Relaxed structures: C20H20AsF6O4S12

Hydrostatic pressure was applied to C20H20AsF6O4S12. The atoms and the lattice relaxed at each pressure.

C20H20AsF6O4S12 (P-1), relaxed in rVV10 (our DFT code):
{"group": "P-1", "cell": {"a": 5.542, "b": 9.398, "c": 15.687, "alpha": 72.8, "beta": 81.92, "gamma": 73.14}, "sites": [["As", "1f", 0.5, 0, 0.5], ["C", "2i", 0.0052, 0.0817, 0.2488], ["C", "2i", 0.0449, 0.0622, 0.7631], ["C", "2i", 0.1735, 0.6027, 0.4059], ["C", "2i", 0.1751, 0.8358, 0.9106], ["C", "2i", 0.2641, 0.7489, 0.9925], ["C", "2i", 0.3595, 0.5169, 0.6788], ["C", "2i", 0.3814, 0.5335, 0.1389], ["C", "2i", 0.3982, 0.6657, 0.4008], ["C", "2i", 0.3993, 0.4342, 0.3202], ["C", "2i", 0.4957, 0.3598, 0.8614], ["F", "2i", 0.2585, 0.1735, 0.5005], ["F", "2i", 0.2734, 0.8905, 0.5375], ["F", "2i", 0.4479, 0.0242, 0.3859], ["H", "2i", 0.0058, 0.3106, 0.5906], ["H", "2i", 0.1269, 0.8582, 0.2172], ["H", "2i", 0.1354, 0.1225, 0.7019], ["H", "2i", 0.1547, 0.8564, 0.715], ["H", "2i", 0.178, 0.0542, 0.2837], ["H", "2i", 0.1801, 0.5031, 0.4648], ["H", "2i", 0.1943, 0.617, 0.67], ["H", "2i", 0.3946, 0.7674, 0.3432], ["H", "2i", 0.4012, 0.3323, 0.3778], ["H", "2i", 0.4081, 0.6961, 0.4621], ["O", "2i", 0.1769, 0.5543, 0.3255], ["O", "2i", 0.3696, 0.4535, 0.607], ["S", "2i", 0.0509, 0.2086, 0.1373], ["S", "2i", 0.1848, 0.5762, 0.051], ["S", "2i", 0.2709, 0.0026, 0.8503], ["S", "2i", 0.2793, 0.3757, 0.7859], ["S", "2i", 0.3924, 0.3627, 0.2248], ["S", "2i", 0.4457, 0.811, 0.0506]]}

C20H20AsF6O4S12 (P-1), at 1 GPa, relaxed in rVV10 (VASP):
{"group": "P-1", "cell": {"a": 5.376, "b": 9.085, "c": 15.614, "alpha": 102.23, "beta": 98.07, "gamma": 106.05}, "sites": [["As", "1f", 0.5, 0, 0.5], ["C", "2i", 0.0062, 0.8402, 0.0896], ["C", "2i", 0.0119, 0.7507, 0.0077], ["C", "2i", 0.0689, 0.662, 0.5968], ["C", "2i", 0.0846, 0.4701, 0.1386], ["C", "2i", 0.0972, 0.0706, 0.2378], ["C", "2i", 0.1007, 0.0768, 0.7509], ["C", "2i", 0.1337, 0.4751, 0.6795], ["C", "2i", 0.1481, 0.6386, 0.861], ["C", "2i", 0.1622, 0.5722, 0.3194], ["C", "2i", 0.2245, 0.3988, 0.4069], ["F", "2i", 0.1553, 0.8899, 0.4651], ["F", "2i", 0.4227, 0.1816, 0.5095], ["F", "2i", 0.4855, 0.012, 0.6156], ["H", "2i", 0.0006, 0.1413, 0.7138], ["H", "2i", 0.0029, 0.1552, 0.2195], ["H", "2i", 0.1083, 0.6907, 0.5346], ["H", "2i", 0.1697, 0.7671, 0.6536], ["H", "2i", 0.2039, 0.3717, 0.6718], ["H", "2i", 0.2507, 0.129, 0.299], ["H", "2i", 0.2518, 0.047, 0.7167], ["H", "2i", 0.2627, 0.6757, 0.3771], ["H", "2i", 0.3202, 0.3084, 0.4112], ["H", "2i", 0.3203, 0.5016, 0.465], ["O", "2i", 0.1854, 0.5372, 0.6056], ["O", "2i", 0.2674, 0.4461, 0.3252], ["S", "2i", 0.2419, 0.4254, 0.0499], ["S", "2i", 0.2455, 0.6444, 0.2241], ["S", "2i", 0.2613, 0.8127, 0.9495], ["S", "2i", 0.269, 0.0107, 0.1498], ["S", "2i", 0.2702, 0.2062, 0.8626], ["S", "2i", 0.3537, 0.6226, 0.7848]]}

C20H20AsF6O4S12 (P-1), at 1 GPa, relaxed in r2SCAN+D3(BJ) (our DFT code):
{"group": "P-1", "cell": {"a": 5.384, "b": 9.089, "c": 15.569, "alpha": 105.64, "beta": 92.35, "gamma": 106.29}, "sites": [["As", "1g", 0, 0.5, 0.5], ["C", "2i", 0.0052, 0.7412, 0.9926], ["C", "2i", 0.0522, 0.6697, 0.1395], ["C", "2i", 0.081, 0.2519, 0.0895], ["C", "2i", 0.1361, 0.1671, 0.2361], ["C", "2i", 0.1555, 0.7486, 0.3195], ["C", "2i", 0.1842, 0.0044, 0.4064], ["C", "2i", 0.2842, 0.7781, 0.1393], ["C", "2i", 0.3432, 0.3257, 0.248], ["C", "2i", 0.4506, 0.7957, 0.3199], ["C", "2i", 0.4718, 0.0607, 0.4019], ["F", "2i", 0.0786, 0.3288, 0.5045], ["F", "2i", 0.1302, 0.593, 0.6127], ["F", "2i", 0.3008, 0.5743, 0.4659], ["H", "2i", 0.0449, 0.1679, 0.2972], ["H", "2i", 0.0954, 0.0993, 0.4116], ["H", "2i", 0.1138, 0.7025, 0.3772], ["H", "2i", 0.147, 0.9584, 0.464], ["H", "2i", 0.2125, 0.0655, 0.2174], ["H", "2i", 0.2792, 0.4253, 0.2854], ["H", "2i", 0.4262, 0.8489, 0.5365], ["H", "2i", 0.4728, 0.6698, 0.718], ["H", "2i", 0.4747, 0.3006, 0.6731], ["H", "2i", 0.4865, 0.8909, 0.6549], ["O", "2i", 0.0597, 0.8788, 0.3256], ["O", "2i", 0.4239, 0.0712, 0.6073], ["S", "2i", 0.023, 0.4174, 0.7746], ["S", "2i", 0.1203, 0.8585, 0.8508], ["S", "2i", 0.1901, 0.3754, 0.9493], ["S", "2i", 0.3094, 0.861, 0.0501], ["S", "2i", 0.4016, 0.3462, 0.1375], ["S", "2i", 0.4372, 0.1608, 0.7848]]}

C20H20AsF6O4S12 (P-1), at 1 GPa, relaxed in HSE06+D3(BJ) (our DFT code):
{"group": "P-1", "cell": {"a": 5.394, "b": 9.092, "c": 15.514, "alpha": 101.87, "beta": 98.31, "gamma": 106.41}, "sites": [["As", "1f", 0.5, 0, 0.5], ["C", "2i", 0.006, 0.8378, 0.0886], ["C", "2i", 0.0112, 0.7486, 0.0074], ["C", "2i", 0.0685, 0.6592, 0.5995], ["C", "2i", 0.0866, 0.4691, 0.1376], ["C", "2i", 0.0973, 0.0668, 0.2345], ["C", "2i", 0.098, 0.0795, 0.7536], ["C", "2i", 0.1296, 0.4779, 0.6825], ["C", "2i", 0.1447, 0.6385, 0.8622], ["C", "2i", 0.164, 0.5693, 0.3173], ["C", "2i", 0.2226, 0.4009, 0.4046], ["F", "2i", 0.1671, 0.8924, 0.464], ["F", "2i", 0.4274, 0.1751, 0.5046], ["F", "2i", 0.4768, 0.0156, 0.612], ["H", "2i", 0.0026, 0.8576, 0.284], ["H", "2i", 0.0026, 0.1498, 0.2156], ["H", "2i", 0.1071, 0.6886, 0.5375], ["H", "2i", 0.167, 0.7643, 0.6559], ["H", "2i", 0.1966, 0.3748, 0.6761], ["H", "2i", 0.247, 0.0505, 0.7194], ["H", "2i", 0.2491, 0.1262, 0.2958], ["H", "2i", 0.2616, 0.673, 0.3747], ["H", "2i", 0.3148, 0.3106, 0.41], ["H", "2i", 0.318, 0.5027, 0.4628], ["O", "2i", 0.1814, 0.5382, 0.6095], ["O", "2i", 0.266, 0.4468, 0.3243], ["S", "2i", 0.2407, 0.4252, 0.0498], ["S", "2i", 0.2469, 0.6413, 0.2228], ["S", "2i", 0.2588, 0.8096, 0.9503], ["S", "2i", 0.2652, 0.0073, 0.1478], ["S", "2i", 0.266, 0.208, 0.8638], ["S", "2i", 0.3459, 0.6241, 0.7862]]}

C20H20AsF6O4S12 (P-1), at 2 GPa, relaxed in rVV10 (our DFT code):
{"group": "P-1", "cell": {"a": 5.296, "b": 8.878, "c": 15.609, "alpha": 102.07, "beta": 97.95, "gamma": 104.89}, "sites": [["As", "1f", 0.5, 0, 0.5], ["C", "2i", 0.0012, 0.8415, 0.0893], ["C", "2i", 0.0101, 0.7517, 0.0075], ["C", "2i", 0.0692, 0.66, 0.5947], ["C", "2i", 0.0834, 0.4702, 0.1388], ["C", "2i", 0.085, 0.0723, 0.2378], ["C", "2i", 0.1153, 0.0765, 0.7517], ["C", "2i", 0.1392, 0.4724, 0.6792], ["C", "2i", 0.1494, 0.6392, 0.8603], ["C", "2i", 0.1587, 0.5734, 0.3193], ["C", "2i", 0.2257, 0.3986, 0.4077], ["F", "2i", 0.156, 0.8901, 0.4662], ["F", "2i", 0.4145, 0.1841, 0.5189], ["F", "2i", 0.4936, 0.9964, 0.6139], ["H", "2i", 0.0096, 0.8391, 0.7794], ["H", "2i", 0.0166, 0.143, 0.7134], ["H", "2i", 0.1066, 0.6867, 0.5317], ["H", "2i", 0.1701, 0.7676, 0.65], ["H", "2i", 0.2135, 0.3671, 0.673], ["H", "2i", 0.238, 0.1282, 0.299], ["H", "2i", 0.2577, 0.6784, 0.3764], ["H", "2i", 0.2718, 0.0448, 0.7191], ["H", "2i", 0.3229, 0.5033, 0.4647], ["H", "2i", 0.323, 0.3052, 0.4124], ["O", "2i", 0.1898, 0.5332, 0.6048], ["O", "2i", 0.2665, 0.4445, 0.3255], ["S", "2i", 0.243, 0.6464, 0.2239], ["S", "2i", 0.2436, 0.4252, 0.0498], ["S", "2i", 0.2622, 0.013, 0.1497], ["S", "2i", 0.2631, 0.814, 0.9496], ["S", "2i", 0.2786, 0.2072, 0.8631], ["S", "2i", 0.3568, 0.6244, 0.7832]]}

C20H20AsF6O4S12 (P-1), at 2 GPa, relaxed in r2SCAN+D3(BJ) (our DFT code):
{"group": "P-1", "cell": {"a": 5.267, "b": 8.845, "c": 15.554, "alpha": 102.45, "beta": 97.93, "gamma": 104.96}, "sites": [["As", "1f", 0.5, 0, 0.5], ["C", "2i", 0.0035, 0.8397, 0.0898], ["C", "2i", 0.0112, 0.7497, 0.0076], ["C", "2i", 0.0738, 0.6559, 0.5956], ["C", "2i", 0.0851, 0.0733, 0.236], ["C", "2i", 0.086, 0.4709, 0.1393], ["C", "2i", 0.1093, 0.0757, 0.7516], ["C", "2i", 0.1393, 0.4712, 0.6803], ["C", "2i", 0.1479, 0.6383, 0.8604], ["C", "2i", 0.1592, 0.5735, 0.3191], ["C", "2i", 0.2218, 0.4019, 0.4075], ["F", "2i", 0.1622, 0.8907, 0.4689], ["F", "2i", 0.4152, 0.1802, 0.5165], ["F", "2i", 0.4983, 0.0026, 0.6125], ["H", "2i", 0.005, 0.1386, 0.7131], ["H", "2i", 0.0152, 0.8422, 0.7829], ["H", "2i", 0.1133, 0.6822, 0.533], ["H", "2i", 0.1735, 0.7639, 0.651], ["H", "2i", 0.2118, 0.3656, 0.6749], ["H", "2i", 0.2371, 0.1344, 0.297], ["H", "2i", 0.2569, 0.6785, 0.3765], ["H", "2i", 0.2655, 0.045, 0.7187], ["H", "2i", 0.3178, 0.3089, 0.4133], ["H", "2i", 0.319, 0.5078, 0.4641], ["O", "2i", 0.1913, 0.5298, 0.6063], ["O", "2i", 0.2633, 0.4449, 0.3256], ["S", "2i", 0.2427, 0.4262, 0.0499], ["S", "2i", 0.2472, 0.6457, 0.2249], ["S", "2i", 0.2627, 0.0118, 0.1494], ["S", "2i", 0.2631, 0.8116, 0.9503], ["S", "2i", 0.2724, 0.2097, 0.8618], ["S", "2i", 0.3534, 0.6245, 0.7834]]}

C20H20AsF6O4S12 (P-1), at 2 GPa, relaxed in HSE06+D3(BJ) (our DFT code):
{"group": "P-1", "cell": {"a": 5.27, "b": 8.833, "c": 15.473, "alpha": 101.84, "beta": 98.17, "gamma": 105.03}, "sites": [["As", "1f", 0.5, 0, 0.5], ["C", "2i", 0.0019, 0.8401, 0.089], ["C", "2i", 0.0107, 0.7498, 0.0077], ["C", "2i", 0.0725, 0.6562, 0.5968], ["C", "2i", 0.0839, 0.0713, 0.2348], ["C", "2i", 0.0856, 0.4703, 0.1377], ["C", "2i", 0.1112, 0.0775, 0.7532], ["C", "2i", 0.1383, 0.4732, 0.6825], ["C", "2i", 0.1477, 0.638, 0.8617], ["C", "2i", 0.1594, 0.5719, 0.317], ["C", "2i", 0.2222, 0.4007, 0.4059], ["F", "2i", 0.1639, 0.8914, 0.4662], ["F", "2i", 0.4165, 0.1794, 0.5165], ["F", "2i", 0.4905, 0.9981, 0.6117], ["H", "2i", 0.0076, 0.1415, 0.7146], ["H", "2i", 0.0154, 0.8431, 0.7837], ["H", "2i", 0.1101, 0.683, 0.5338], ["H", "2i", 0.1723, 0.7644, 0.6518], ["H", "2i", 0.21, 0.3675, 0.6777], ["H", "2i", 0.2359, 0.1308, 0.2961], ["H", "2i", 0.2561, 0.6769, 0.3742], ["H", "2i", 0.2662, 0.0471, 0.7198], ["H", "2i", 0.3163, 0.3068, 0.4119], ["H", "2i", 0.3202, 0.505, 0.463], ["O", "2i", 0.189, 0.5315, 0.6082], ["O", "2i", 0.2639, 0.4449, 0.3246], ["S", "2i", 0.2426, 0.4253, 0.0491], ["S", "2i", 0.2466, 0.6444, 0.2226], ["S", "2i", 0.2594, 0.0118, 0.1482], ["S", "2i", 0.2632, 0.8103, 0.9507], ["S", "2i", 0.2741, 0.2085, 0.8631], ["S", "2i", 0.352, 0.6248, 0.7846]]}

C20H20AsF6O4S12 (P-1), at 3 GPa, relaxed in rVV10 (our DFT code):
{"group": "P-1", "cell": {"a": 5.229, "b": 8.712, "c": 15.548, "alpha": 101.96, "beta": 97.93, "gamma": 104.2}, "sites": [["As", "1f", 0.5, 0, 0.5], ["C", "2i", 0.0016, 0.1563, 0.9106], ["C", "2i", 0.0096, 0.7529, 0.0075], ["C", "2i", 0.0711, 0.6583, 0.5933], ["C", "2i", 0.0786, 0.0757, 0.2384], ["C", "2i", 0.0821, 0.4718, 0.1386], ["C", "2i", 0.124, 0.0745, 0.7514], ["C", "2i", 0.1444, 0.4686, 0.6792], ["C", "2i", 0.1517, 0.6385, 0.8602], ["C", "2i", 0.1557, 0.5765, 0.3191], ["C", "2i", 0.226, 0.3992, 0.4083], ["F", "2i", 0.1537, 0.8901, 0.4671], ["F", "2i", 0.4105, 0.1867, 0.5239], ["F", "2i", 0.5, 0.9885, 0.6135], ["H", "2i", 0.0167, 0.8329, 0.7782], ["H", "2i", 0.026, 0.1423, 0.7121], ["H", "2i", 0.1078, 0.6843, 0.5298], ["H", "2i", 0.1727, 0.7675, 0.6481], ["H", "2i", 0.2216, 0.3616, 0.6736], ["H", "2i", 0.2321, 0.1303, 0.2997], ["H", "2i", 0.2543, 0.6824, 0.3761], ["H", "2i", 0.284, 0.0412, 0.7198], ["H", "2i", 0.3246, 0.3035, 0.4132], ["H", "2i", 0.3247, 0.5053, 0.465], ["O", "2i", 0.1938, 0.5288, 0.6039], ["O", "2i", 0.2653, 0.4448, 0.3255], ["S", "2i", 0.2416, 0.65, 0.2235], ["S", "2i", 0.2446, 0.4257, 0.0493], ["S", "2i", 0.259, 0.0166, 0.15], ["S", "2i", 0.2665, 0.8146, 0.9499], ["S", "2i", 0.284, 0.2067, 0.8631], ["S", "2i", 0.3608, 0.6239, 0.7824]]}

C20H20AsF6O4S12 (P-1), at 3 GPa, relaxed in r2SCAN+D3(BJ) (our DFT code):
{"group": "P-1", "cell": {"a": 5.195, "b": 8.684, "c": 15.485, "alpha": 102.33, "beta": 97.95, "gamma": 104.4}, "sites": [["As", "1f", 0.5, 0, 0.5], ["C", "2i", 0.0009, 0.8418, 0.0898], ["C", "2i", 0.0103, 0.7507, 0.0075], ["C", "2i", 0.0757, 0.6544, 0.5944], ["C", "2i", 0.0812, 0.077, 0.2369], ["C", "2i", 0.0852, 0.473, 0.1392], ["C", "2i", 0.1168, 0.0735, 0.7513], ["C", "2i", 0.1443, 0.4674, 0.6801], ["C", "2i", 0.15, 0.6374, 0.8601], ["C", "2i", 0.1569, 0.5769, 0.3191], ["C", "2i", 0.2225, 0.4025, 0.408], ["F", "2i", 0.1593, 0.8904, 0.4698], ["F", "2i", 0.4117, 0.183, 0.5207], ["F", "2i", 0.4955, 0.0039, 0.3875], ["H", "2i", 0.0135, 0.1379, 0.7117], ["H", "2i", 0.0187, 0.8352, 0.7812], ["H", "2i", 0.1144, 0.6805, 0.5313], ["H", "2i", 0.1766, 0.764, 0.6496], ["H", "2i", 0.2196, 0.3603, 0.6752], ["H", "2i", 0.2347, 0.1363, 0.298], ["H", "2i", 0.2547, 0.6829, 0.3765], ["H", "2i", 0.2763, 0.041, 0.7193], ["H", "2i", 0.3199, 0.3072, 0.4138], ["H", "2i", 0.3216, 0.5096, 0.4644], ["O", "2i", 0.195, 0.5257, 0.6053], ["O", "2i", 0.2628, 0.4457, 0.3256], ["S", "2i", 0.2444, 0.4273, 0.0496], ["S", "2i", 0.2463, 0.65, 0.2247], ["S", "2i", 0.2608, 0.0155, 0.1496], ["S", "2i", 0.2657, 0.8126, 0.9503], ["S", "2i", 0.2778, 0.209, 0.8618], ["S", "2i", 0.3577, 0.6239, 0.7826]]}

C20H20AsF6O4S12 (P-1), at 3 GPa, relaxed in HSE06+D3(BJ) (our DFT code):
{"group": "P-1", "cell": {"a": 5.193, "b": 8.668, "c": 15.409, "alpha": 101.78, "beta": 98.16, "gamma": 104.51}, "sites": [["As", "1f", 0.5, 0, 0.5], ["C", "2i", 0.0002, 0.1579, 0.9109], ["C", "2i", 0.0102, 0.7506, 0.0076], ["C", "2i", 0.0748, 0.6547, 0.5956], ["C", "2i", 0.0804, 0.0752, 0.2357], ["C", "2i", 0.0847, 0.4727, 0.1377], ["C", "2i", 0.1183, 0.0752, 0.7528], ["C", "2i", 0.1435, 0.4692, 0.6821], ["C", "2i", 0.1502, 0.637, 0.8613], ["C", "2i", 0.1571, 0.5756, 0.3172], ["C", "2i", 0.2229, 0.4015, 0.4064], ["F", "2i", 0.1603, 0.8911, 0.4675], ["F", "2i", 0.4137, 0.1825, 0.5199], ["F", "2i", 0.497, 0.9938, 0.6119], ["H", "2i", 0.0154, 0.1407, 0.7133], ["H", "2i", 0.0188, 0.836, 0.782], ["H", "2i", 0.1117, 0.6813, 0.5321], ["H", "2i", 0.1759, 0.7645, 0.6504], ["H", "2i", 0.218, 0.3619, 0.6778], ["H", "2i", 0.2339, 0.1332, 0.2971], ["H", "2i", 0.2543, 0.6817, 0.3745], ["H", "2i", 0.2768, 0.0432, 0.7203], ["H", "2i", 0.3184, 0.3054, 0.4124], ["H", "2i", 0.3227, 0.5072, 0.4634], ["O", "2i", 0.1931, 0.5273, 0.6071], ["O", "2i", 0.2633, 0.4459, 0.3246], ["S", "2i", 0.2445, 0.4267, 0.0489], ["S", "2i", 0.246, 0.6491, 0.2226], ["S", "2i", 0.2583, 0.0158, 0.1485], ["S", "2i", 0.2664, 0.8114, 0.9506], ["S", "2i", 0.2795, 0.208, 0.863], ["S", "2i", 0.3569, 0.6241, 0.7837]]}

C20H20AsF6O4S12 (P-1), at 4 GPa, relaxed in rVV10 (our DFT code):
{"group": "P-1", "cell": {"a": 5.179, "b": 8.626, "c": 15.484, "alpha": 101.95, "beta": 98.03, "gamma": 104.18}, "sites": [["As", "1f", 0.5, 0, 0.5], ["C", "2i", 0.0009, 0.1542, 0.9104], ["C", "2i", 0.0098, 0.753, 0.0078], ["C", "2i", 0.0773, 0.6558, 0.5935], ["C", "2i", 0.0803, 0.0804, 0.2388], ["C", "2i", 0.0825, 0.4749, 0.1382], ["C", "2i", 0.1221, 0.0712, 0.7504], ["C", "2i", 0.1467, 0.4633, 0.6793], ["C", "2i", 0.153, 0.6361, 0.8603], ["C", "2i", 0.1556, 0.5803, 0.319], ["C", "2i", 0.2226, 0.3998, 0.408], ["F", "2i", 0.1502, 0.8893, 0.4689], ["F", "2i", 0.4098, 0.189, 0.5215], ["F", "2i", 0.4952, 0.0055, 0.385], ["H", "2i", 0.0178, 0.8281, 0.7778], ["H", "2i", 0.0206, 0.1389, 0.7111], ["H", "2i", 0.1148, 0.6826, 0.5299], ["H", "2i", 0.1819, 0.7653, 0.649], ["H", "2i", 0.2233, 0.3548, 0.6738], ["H", "2i", 0.236, 0.1361, 0.3001], ["H", "2i", 0.2571, 0.6864, 0.3764], ["H", "2i", 0.2831, 0.0382, 0.7183], ["H", "2i", 0.3195, 0.3021, 0.4127], ["H", "2i", 0.3246, 0.5063, 0.4649], ["O", "2i", 0.1971, 0.5233, 0.6036], ["O", "2i", 0.263, 0.4461, 0.325], ["S", "2i", 0.2444, 0.6544, 0.2234], ["S", "2i", 0.2468, 0.4276, 0.0489], ["S", "2i", 0.2617, 0.0209, 0.15], ["S", "2i", 0.2692, 0.8145, 0.9501], ["S", "2i", 0.2846, 0.2052, 0.8624], ["S", "2i", 0.3641, 0.6205, 0.7826]]}

C20H20AsF6O4S12 (P-1), at 4 GPa, relaxed in r2SCAN+D3(BJ) (our DFT code):
{"group": "P-1", "cell": {"a": 5.138, "b": 8.565, "c": 15.427, "alpha": 105.12, "beta": 93.33, "gamma": 104.17}, "sites": [["As", "1g", 0, 0.5, 0.5], ["C", "2i", 0.003, 0.744, 0.9927], ["C", "2i", 0.054, 0.6631, 0.1391], ["C", "2i", 0.0895, 0.2454, 0.0895], ["C", "2i", 0.1559, 0.1568, 0.2375], ["C", "2i", 0.1628, 0.738, 0.3192], ["C", "2i", 0.186, 0.0046, 0.4079], ["C", "2i", 0.292, 0.7756, 0.1402], ["C", "2i", 0.3695, 0.3195, 0.2486], ["C", "2i", 0.4675, 0.7828, 0.3203], ["C", "2i", 0.4848, 0.0587, 0.4059], ["F", "2i", 0.1068, 0.6151, 0.6132], ["F", "2i", 0.1088, 0.3343, 0.5201], ["F", "2i", 0.3148, 0.58, 0.4706], ["H", "2i", 0.0614, 0.1608, 0.2988], ["H", "2i", 0.0939, 0.1072, 0.4133], ["H", "2i", 0.121, 0.6891, 0.3769], ["H", "2i", 0.1413, 0.9534, 0.4645], ["H", "2i", 0.2373, 0.0488, 0.2208], ["H", "2i", 0.3078, 0.4256, 0.2888], ["H", "2i", 0.4134, 0.8514, 0.5309], ["H", "2i", 0.4374, 0.683, 0.7199], ["H", "2i", 0.4513, 0.321, 0.6748], ["H", "2i", 0.4675, 0.8868, 0.6497], ["O", "2i", 0.0634, 0.8779, 0.3254], ["O", "2i", 0.4069, 0.0833, 0.6045], ["S", "2i", 0.0227, 0.4302, 0.7753], ["S", "2i", 0.112, 0.8705, 0.8508], ["S", "2i", 0.1967, 0.3795, 0.9506], ["S", "2i", 0.3184, 0.8631, 0.0501], ["S", "2i", 0.4194, 0.3455, 0.1379], ["S", "2i", 0.4207, 0.1612, 0.7822]]}

C20H20AsF6O4S12 (P-1), at 4 GPa, relaxed in HSE06+D3(BJ) (our DFT code):
{"group": "P-1", "cell": {"a": 5.133, "b": 8.542, "c": 15.352, "alpha": 101.76, "beta": 98.18, "gamma": 104.2}, "sites": [["As", "1f", 0.5, 0, 0.5], ["C", "2i", 0.0008, 0.1556, 0.9111], ["C", "2i", 0.0106, 0.7512, 0.0074], ["C", "2i", 0.0772, 0.6529, 0.5952], ["C", "2i", 0.0802, 0.0795, 0.2362], ["C", "2i", 0.0844, 0.4755, 0.1377], ["C", "2i", 0.1222, 0.072, 0.7528], ["C", "2i", 0.1463, 0.4641, 0.6816], ["C", "2i", 0.1521, 0.635, 0.8609], ["C", "2i", 0.1568, 0.5799, 0.3173], ["C", "2i", 0.2231, 0.4023, 0.4065], ["F", "2i", 0.1569, 0.8911, 0.4685], ["F", "2i", 0.4128, 0.1854, 0.5198], ["F", "2i", 0.5, 0.995, 0.6126], ["H", "2i", 0.0183, 0.8288, 0.7804], ["H", "2i", 0.0203, 0.1387, 0.7126], ["H", "2i", 0.1143, 0.6802, 0.5316], ["H", "2i", 0.1803, 0.7634, 0.6503], ["H", "2i", 0.2221, 0.3552, 0.6773], ["H", "2i", 0.2356, 0.1358, 0.2977], ["H", "2i", 0.2552, 0.6867, 0.3748], ["H", "2i", 0.2832, 0.0385, 0.7209], ["H", "2i", 0.3193, 0.3045, 0.4123], ["H", "2i", 0.3249, 0.5088, 0.4636], ["O", "2i", 0.195, 0.5225, 0.6061], ["O", "2i", 0.263, 0.4475, 0.3244], ["S", "2i", 0.246, 0.428, 0.0487], ["S", "2i", 0.2466, 0.6541, 0.2226], ["S", "2i", 0.259, 0.0201, 0.1482], ["S", "2i", 0.2694, 0.8117, 0.9503], ["S", "2i", 0.2828, 0.2062, 0.8634], ["S", "2i", 0.361, 0.6212, 0.783]]}
